Relaxed structures: In2Al2PAs3

In In2Al2PAs3, a fraction x of the As atoms was replaced by Sb. Every composition used one cell of 8 atoms with 3 of these sites, and the atoms and the lattice relaxed.

In2Al2PAs3 (Pmm2), relaxed in HSE06 (our DFT code):
{"group": "Pmm2", "cell": {"a": 4.13, "b": 8.238, "c": 5.839}, "sites": [["Al", "2g", 0, 0.2568, 0.996], ["As", "1a", 0, 0, 0.7714], ["As", "2h", 0.5, 0.254, 0.2287], ["In", "1c", 0.5, 0, 0.4963], ["In", "1d", 0.5, 0.5, 0.5122], ["P", "1b", 0, 0.5, 0.7707]]}

In2Al2PAs3 (Pmm2), relaxed in PBEsol+D3(BJ)+SOC (our DFT code):
{"group": "Pmm2", "cell": {"a": 4.084, "b": 8.148, "c": 5.754}, "sites": [["Al", "2g", 0, 0.2568, 0.9959], ["As", "1a", 0, 0, 0.7721], ["As", "2h", 0.5, 0.2542, 0.2285], ["In", "1c", 0.5, 0, 0.4962], ["In", "1d", 0.5, 0.5, 0.5126], ["P", "1b", 0, 0.5, 0.7703]]}

In2Al2PAs3 (Pmm2), relaxed in MS1 (VASP):
{"group": "Pmm2", "cell": {"a": 4.149, "b": 8.256, "c": 5.861}, "sites": [["Al", "2g", 0, 0.257, 0.9958], ["As", "1a", 0, 0, 0.7708], ["As", "2h", 0.5, 0.2539, 0.2286], ["In", "1c", 0.5, 0, 0.497], ["In", "1d", 0.5, 0.5, 0.5123], ["P", "1b", 0, 0.5, 0.7711]]}

In2Al2PAs3 (Pmm2), relaxed in r2SCAN+D4 (VASP):
{"group": "Pmm2", "cell": {"a": 4.115, "b": 8.207, "c": 5.818}, "sites": [["Al", "2g", 0, 0.2567, 0.9961], ["As", "1a", 0, 0, 0.7723], ["As", "2h", 0.5, 0.254, 0.2278], ["In", "1c", 0.5, 0, 0.4963], ["In", "1d", 0.5, 0.5, 0.5121], ["P", "1b", 0, 0.5, 0.7714]]}

In2Al2PSbAs2 (Pm), relaxed in HSE06 (our DFT code):
{"group": "Pm", "cell": {"a": 5.951, "b": 4.22, "c": 8.383, "beta": 90.02}, "sites": [["Al", "1a", 0.0295, 0, 0.7423], ["Al", "1a", 0.9966, 0, 0.2565], ["As", "1a", 0.2294, 0, 0.0067], ["As", "1b", 0.7722, 0.5, 0.2546], ["In", "1b", 0.4791, 0.5, 0.4879], ["In", "1b", 0.4943, 0.5, 0.0131], ["P", "1a", 0.2305, 0, 0.492], ["Sb", "1b", 0.7684, 0.5, 0.7468]]}

In2Al2PSbAs2 (Pm), relaxed in PBEsol (VASP):
{"group": "Pm", "cell": {"a": 5.927, "b": 4.215, "c": 8.376, "beta": 90.02}, "sites": [["Al", "1a", 0.0309, 0, 0.7419], ["Al", "1a", 0.9965, 0, 0.2566], ["As", "1a", 0.2291, 0, 0.0068], ["As", "1b", 0.7724, 0.5, 0.2549], ["In", "1b", 0.4785, 0.5, 0.4878], ["In", "1b", 0.4941, 0.5, 0.0136], ["P", "1a", 0.2308, 0, 0.4916], ["Sb", "1b", 0.7676, 0.5, 0.7469]]}

In2Al2PSbAs2 (Pm), relaxed in PBEsol+D3(BJ)+SOC (our DFT code):
{"group": "Pm", "cell": {"a": 5.859, "b": 4.171, "c": 8.288, "beta": 90.02}, "sites": [["Al", "1a", 0.0313, 0, 0.7421], ["Al", "1a", 0.9961, 0, 0.2564], ["As", "1a", 0.2284, 0, 0.0069], ["As", "1b", 0.7733, 0.5, 0.2549], ["In", "1b", 0.4784, 0.5, 0.4875], ["In", "1b", 0.4939, 0.5, 0.0139], ["P", "1a", 0.2308, 0, 0.4914], ["Sb", "1b", 0.7678, 0.5, 0.7469]]}

In2Al2PSbAs2 (Pm), relaxed in MS1 (VASP):
{"group": "Pm", "cell": {"a": 5.976, "b": 4.238, "c": 8.393, "beta": 90.04}, "sites": [["Al", "1a", 0.0299, 0, 0.7421], ["Al", "1a", 0.9967, 0, 0.2567], ["As", "1a", 0.2303, 0, 0.0067], ["As", "1b", 0.772, 0.5, 0.2546], ["In", "1b", 0.479, 0.5, 0.4885], ["In", "1b", 0.4945, 0.5, 0.0124], ["P", "1a", 0.23, 0, 0.4921], ["Sb", "1b", 0.7677, 0.5, 0.7469]]}

In2Al2PSbAs2 (Pm), relaxed in r2SCAN+D4 (VASP):
{"group": "Pm", "cell": {"a": 5.933, "b": 4.208, "c": 8.355, "beta": 90.02}, "sites": [["Al", "1a", 0.0308, 0, 0.7423], ["Al", "1a", 0.9962, 0, 0.2564], ["As", "1a", 0.2286, 0, 0.007], ["As", "1b", 0.7734, 0.5, 0.2546], ["In", "1b", 0.4789, 0.5, 0.4875], ["In", "1b", 0.494, 0.5, 0.0136], ["P", "1a", 0.2298, 0, 0.4916], ["Sb", "1b", 0.7684, 0.5, 0.7469]]}

In2Al2PSb2As (Pmm2), relaxed in HSE06 (our DFT code):
{"group": "Pmm2", "cell": {"a": 4.312, "b": 8.519, "c": 6.077}, "sites": [["Al", "2g", 0, 0.2575, 0.9788], ["As", "1a", 0, 0, 0.7693], ["In", "1c", 0.5, 0, 0.5152], ["In", "1d", 0.5, 0.5, 0.5295], ["P", "1b", 0, 0.5, 0.7679], ["Sb", "2h", 0.5, 0.2537, 0.2303]]}

In2Al2PSb2As (Pmm2), relaxed in PBEsol (VASP):
{"group": "Pmm2", "cell": {"a": 4.307, "b": 8.511, "c": 6.052}, "sites": [["Al", "2g", 0, 0.2577, 0.9778], ["As", "1a", 0, 0, 0.7697], ["In", "1c", 0.5, 0, 0.5155], ["In", "1d", 0.5, 0.5, 0.5302], ["P", "1b", 0, 0.5, 0.7675], ["Sb", "2h", 0.5, 0.2538, 0.2307]]}

In2Al2PSb2As (Pmm2), relaxed in r2SCAN (our DFT code):
{"group": "Pmm2", "cell": {"a": 4.317, "b": 8.524, "c": 6.082}, "sites": [["Al", "2g", 0, 0.2573, 0.9785], ["As", "1a", 0, 0, 0.7698], ["In", "1c", 0.5, 0, 0.5156], ["In", "1d", 0.5, 0.5, 0.5294], ["P", "1b", 0, 0.5, 0.7683], ["Sb", "2h", 0.5, 0.2536, 0.2299]]}

In2Al2PSb2As (Pmm2), relaxed in PBEsol+D3(BJ)+SOC (our DFT code):
{"group": "Pmm2", "cell": {"a": 4.261, "b": 8.419, "c": 5.979}, "sites": [["Al", "2g", 0, 0.2575, 0.9776], ["As", "1a", 0, 0, 0.7704], ["In", "1c", 0.5, 0, 0.516], ["In", "1d", 0.5, 0.5, 0.5306], ["P", "1b", 0, 0.5, 0.7674], ["Sb", "2h", 0.5, 0.2538, 0.2302]]}

In2Al2PSb2As (Pmm2), relaxed in r2SCAN+D4 (VASP):
{"group": "Pmm2", "cell": {"a": 4.304, "b": 8.493, "c": 6.061}, "sites": [["Al", "2g", 0, 0.2574, 0.978], ["As", "1a", 0, 0, 0.7701], ["In", "1c", 0.5, 0, 0.5158], ["In", "1d", 0.5, 0.5, 0.5298], ["P", "1b", 0, 0.5, 0.7684], ["Sb", "2h", 0.5, 0.2536, 0.2299]]}

In2Al2PSb3 (Pmm2), relaxed in HSE06 (our DFT code):
{"group": "Pmm2", "cell": {"a": 4.383, "b": 8.72, "c": 6.172}, "sites": [["Al", "2g", 0, 0.2712, 0.9871], ["In", "1c", 0.5, 0, 0.4884], ["In", "1d", 0.5, 0.5, 0.5365], ["P", "1b", 0, 0.5, 0.7682], ["Sb", "1a", 0, 0, 0.7685], ["Sb", "2h", 0.5, 0.2619, 0.232]]}

In2Al2PSb3 (Pmm2), relaxed in r2SCAN (our DFT code):
{"group": "Pmm2", "cell": {"a": 4.389, "b": 8.732, "c": 6.179}, "sites": [["Al", "2g", 0, 0.2714, 0.987], ["In", "1c", 0.5, 0, 0.4884], ["In", "1d", 0.5, 0.5, 0.5365], ["P", "1b", 0, 0.5, 0.7687], ["Sb", "1a", 0, 0, 0.7688], ["Sb", "2h", 0.5, 0.2619, 0.2318]]}

In2Al2PSb3 (Pmm2), relaxed in PBEsol+D3(BJ)+SOC (our DFT code):
{"group": "Pmm2", "cell": {"a": 4.327, "b": 8.611, "c": 6.071}, "sites": [["Al", "2g", 0, 0.2714, 0.9864], ["In", "1c", 0.5, 0, 0.488], ["In", "1d", 0.5, 0.5, 0.5382], ["P", "1b", 0, 0.5, 0.7668], ["Sb", "1a", 0, 0, 0.77], ["Sb", "2h", 0.5, 0.2626, 0.2321]]}

In2Al2PSb3 (Pmm2), relaxed in MS1 (VASP):
{"group": "Pmm2", "cell": {"a": 4.394, "b": 8.732, "c": 6.202}, "sites": [["Al", "2g", 0, 0.2716, 0.9872], ["In", "1c", 0.5, 0, 0.488], ["In", "1d", 0.5, 0.5, 0.5346], ["P", "1b", 0, 0.5, 0.7691], ["Sb", "1a", 0, 0, 0.7668], ["Sb", "2h", 0.5, 0.2615, 0.2335]]}

In2Al2PSb3 (Pmm2), relaxed in r2SCAN+D4 (VASP):
{"group": "Pmm2", "cell": {"a": 4.376, "b": 8.703, "c": 6.157}, "sites": [["Al", "2g", 0, 0.2717, 0.9867], ["In", "1c", 0.5, 0, 0.4883], ["In", "1d", 0.5, 0.5, 0.537], ["P", "1b", 0, 0.5, 0.7686], ["Sb", "1a", 0, 0, 0.769], ["Sb", "2h", 0.5, 0.2621, 0.2319]]}
